Relaxed structures: Na4LiI5

One point defect at a time was put into Na4LiI5: I vacancy (site 1 of 3); I vacancy (site 2 of 3); I vacancy (site 3 of 3). The perfect cell has 30 atoms. Its lattice was held, and the atoms relaxed.

A neutral I vacancy (site 1 of 3) in Na4LiI5 (R-3m), 30-atom cell, spin-polarized, relaxed in HSE06:
{"group": "C2/m", "cell": {"a": 7.809, "b": 13.526, "c": 18.724, "beta": 97.99}, "sites": [["I", "4h", 0, 0.1667, 0.5], ["I", "4i", 0.0984, 0, 0.2971], ["I", "4i", 0.1965, 0.5, 0.0899], ["I", "8j", 0.0994, 0.333, 0.2971], ["I", "8j", 0.1966, 0.1666, 0.0898], ["Li", "2a", 0, 0, 0], ["Li", "4g", 0, 0.3333, 0], ["Na", "4i", 0.102, 0.5, 0.8059], ["Na", "4i", 0.2106, 0, 0.5995], ["Na", "8j", 0.1021, 0.1667, 0.8062], ["Na", "8j", 0.1944, 0.3387, 0.5995]]}

A neutral I vacancy (site 1 of 3) in Na4LiI5 (R-3m), 30-atom cell, spin-polarized, relaxed in PBEsol:
{"group": "C2/m", "cell": {"a": 7.699, "b": 13.336, "c": 18.502, "beta": 97.97}, "sites": [["I", "4h", 0, 0.1666, 0.5], ["I", "4i", 0.0971, 0, 0.2968], ["I", "4i", 0.1958, 0.5, 0.089], ["I", "8j", 0.1, 0.3323, 0.2968], ["I", "8j", 0.1965, 0.1664, 0.0889], ["Li", "2a", 0, 0, 0], ["Li", "4g", 0, 0.3334, 0], ["Na", "4i", 0.102, 0.5, 0.8061], ["Na", "4i", 0.2115, 0, 0.5996], ["Na", "8j", 0.1023, 0.1667, 0.8071], ["Na", "8j", 0.1939, 0.3393, 0.5995]]}

A neutral I vacancy (site 1 of 3) in Na4LiI5 (R-3m), 30-atom cell, spin-polarized, relaxed in r2SCAN:
{"group": "C2/m", "cell": {"a": 7.795, "b": 13.501, "c": 18.663, "beta": 98.0}, "sites": [["I", "4h", 0, 0.1666, 0.5], ["I", "4i", 0.0981, 0, 0.2976], ["I", "4i", 0.1967, 0.5, 0.0912], ["I", "8j", 0.0998, 0.3327, 0.2976], ["I", "8j", 0.1972, 0.1665, 0.0911], ["Li", "2a", 0, 0, 0], ["Li", "4g", 0, 0.3333, 0], ["Na", "4i", 0.1016, 0.5, 0.805], ["Na", "4i", 0.2107, 0, 0.5992], ["Na", "8j", 0.1018, "1/6", 0.8055], ["Na", "8j", 0.1942, 0.3388, 0.5992]]}

A neutral I vacancy (site 2 of 3) in Na4LiI5 (R-3m), 30-atom cell, spin-polarized, relaxed in HSE06:
29
Lattice="0 7.8094 0 6.7631 3.9047 0 -2.2544 -1.3016 -18.5422" pbc="T T T"
Li 0 2.603 -18.516
Li 4.509 2.603 -18.516
Li 2.254 6.508 -18.52
I 4.512 7.812 -16.85
I -0.005 0.002 -16.85
I 2.254 3.9 -16.85
Na 0.076 5.25 -14.915
Na 4.432 5.251 -14.915
Na 2.254 9.022 -14.915
I 0 2.603 -13.073
I 4.509 2.603 -13.073
Na 2.255 3.989 -11.227
Na 0.073 7.768 -11.227
Na 4.436 7.768 -11.227
I 2.255 1.307 -9.31
I -0.004 5.204 -9.31
I 4.514 5.204 -9.31
Na 0 2.603 -7.393
Na 4.509 2.603 -7.393
Na 2.255 6.508 -7.397
I 0 0 -5.482
I 2.254 3.905 -5.482
I 4.509 7.809 -5.482
Na 2.254 1.302 -3.57
Na 0 5.206 -3.57
Na 4.509 5.206 -3.57
I 0.001 2.603 -1.64
I 4.509 2.604 -1.64
I 2.254 6.508 -1.64

A neutral I vacancy (site 2 of 3) in Na4LiI5 (R-3m), 30-atom cell, spin-polarized, relaxed in PBEsol:
29
Lattice="0 7.6993 0 6.6678 3.8497 0 -2.2226 -1.2832 -18.3227" pbc="T T T"
Li 0 2.567 -18.3
Li 4.445 2.566 -18.3
Li 2.222 6.416 -18.3
I -0.012 0.006 -16.666
I 2.222 3.837 -16.666
I 4.455 7.705 -16.667
Na 0.079 5.178 -14.746
Na 4.365 5.179 -14.746
Na 2.222 8.89 -14.746
I 0 2.566 -12.925
I 4.445 2.566 -12.925
Na 2.223 3.942 -11.102
Na 0.08 7.653 -11.102
Na 4.367 7.654 -11.101
I 2.223 1.298 -9.201
I -0.011 5.126 -9.2
I 4.458 5.126 -9.201
Na 0 2.567 -7.298
Na 4.445 2.567 -7.298
Na 2.223 6.416 -7.313
I 2.222 3.852 -5.41
I 0.002 7.698 -5.41
I 4.443 7.698 -5.41
Na 2.223 1.284 -3.519
Na -0.001 5.133 -3.519
Na 4.446 5.133 -3.519
I 0 2.566 -1.605
I 4.445 2.566 -1.605
I 2.223 6.416 -1.604

A neutral I vacancy (site 2 of 3) in Na4LiI5 (R-3m), 30-atom cell, spin-polarized, relaxed in r2SCAN:
29
Lattice="0 7.7947 0 6.7504 3.8974 0 -2.2501 -1.2991 -18.4815" pbc="T T T"
Li 0 2.598 -18.454
Li 4.5 2.598 -18.454
Li 2.25 6.495 -18.466
I -0.008 0.004 -16.773
I 2.25 3.888 -16.773
I 4.508 7.799 -16.773
Na 0.078 5.241 -14.849
Na 4.422 5.241 -14.848
Na 2.25 9.004 -14.848
I 0 2.598 -13.019
I 4.5 2.598 -13.019
Na 2.25 3.984 -11.186
Na 0.075 7.751 -11.186
Na 4.426 7.752 -11.186
I 2.25 1.309 -9.277
I -0.008 5.192 -9.277
I 4.509 5.192 -9.277
Na 0 2.598 -7.373
Na 4.5 2.598 -7.373
Na 2.25 6.496 -7.379
I 0 0 -5.474
I 2.25 3.898 -5.474
I 4.5 7.794 -5.474
Na 2.25 1.299 -3.575
Na 0 5.197 -3.575
Na 4.5 5.196 -3.575
I 0 2.598 -1.659
I 4.5 2.598 -1.659
I 2.25 6.496 -1.659

A neutral I vacancy (site 3 of 3) in Na4LiI5 (R-3m), 30-atom cell, spin-polarized, relaxed in HSE06:
29
Lattice="0 7.8094 0 6.7631 3.9047 0 -2.2544 -1.3016 -18.5422" pbc="T T T"
I 2.205 3.934 -16.959
I 0.001 7.752 -16.959
I 4.559 7.839 -16.958
Na 2.254 1.302 -15.005
Na 0.001 5.207 -14.956
Na 4.509 5.206 -15.005
I 0 2.594 -13.107
I 4.501 2.607 -13.107
I 2.262 6.512 -13.108
Na -0.001 0 -11.165
Na 2.254 3.904 -11.165
Na 4.51 7.81 -11.164
I 0.004 5.209 -9.281
I 4.505 5.208 -9.278
I 2.254 9.106 -9.278
Na -0.001 2.603 -7.347
Na 4.508 2.602 -7.347
Na 2.256 6.509 -7.319
I -0.027 0.014 -5.449
I 2.253 3.874 -5.449
I 4.535 7.825 -5.447
Na 0.138 5.286 -3.492
Na 4.378 5.279 -3.502
Na 2.252 8.961 -3.502
I -0.002 2.601 -1.65
I 4.506 2.602 -1.65
Li 2.252 3.75 -0.015
Li 6.628 3.98 -0.015
Li 4.646 7.889 0

A neutral I vacancy (site 3 of 3) in Na4LiI5 (R-3m), 30-atom cell, spin-polarized, relaxed in PBEsol:
29
Lattice="0 7.6993 0 6.6678 3.8497 0 -2.2226 -1.2832 -18.3227" pbc="T T T"
Li -0.001 2.409 -18.314
Li 4.308 2.645 -18.314
Li 2.362 6.497 -18.298
I 2.165 3.885 -16.764
I 0.002 7.632 -16.764
I 4.507 7.735 -16.768
Na 2.223 1.284 -14.83
Na 0.002 5.134 -14.762
Na 4.446 5.133 -14.83
I 0 2.554 -12.951
I 4.435 2.573 -12.951
I 2.234 6.423 -12.951
Na 2.221 3.85 -11.037
Na -0.001 7.698 -11.037
Na 4.449 7.702 -11.037
I 0.004 5.135 -9.17
I 4.442 5.135 -9.168
I 2.223 8.978 -9.168
Na -0.001 2.566 -7.271
Na 4.444 2.566 -7.271
Na 2.225 6.418 -7.246
I -0.021 0.009 -5.378
I 2.22 3.827 -5.378
I 4.468 7.712 -5.375
Na 0.086 5.183 -3.463
Na 4.364 5.176 -3.477
Na 2.219 8.891 -3.477
I -0.004 2.559 -1.626
I 4.437 2.567 -1.626

A neutral I vacancy (site 3 of 3) in Na4LiI5 (R-3m), 30-atom cell, spin-polarized, relaxed in r2SCAN:
29
Lattice="0 7.7947 0 6.7504 3.8974 0 -2.2501 -1.2991 -18.4815" pbc="T T T"
I 2.211 3.921 -16.874
I 0 7.749 -16.874
I 4.539 7.817 -16.872
Na 2.25 1.3 -14.938
Na 0.001 5.197 -14.899
Na 4.501 5.196 -14.938
I 0 2.592 -13.051
I 4.494 2.601 -13.051
I 2.257 6.499 -13.05
Na 0 -0.001 -11.126
Na 2.249 3.897 -11.126
Na 4.502 7.796 -11.125
I 0.004 5.199 -9.247
I 4.497 5.198 -9.246
I 2.25 9.09 -9.246
Na -0.002 2.597 -7.331
Na 4.499 2.597 -7.331
Na 2.252 6.497 -7.306
I -0.024 0.012 -5.442
I 2.249 3.87 -5.442
I 4.523 7.808 -5.439
Na 0.132 5.273 -3.499
Na 4.376 5.265 -3.508
Na 2.248 8.952 -3.508
I -0.002 2.598 -1.676
I 4.499 2.597 -1.676
Li 2.247 3.784 -0.02
Li 6.65 3.951 -0.02
Li 4.604 7.854 -0.006
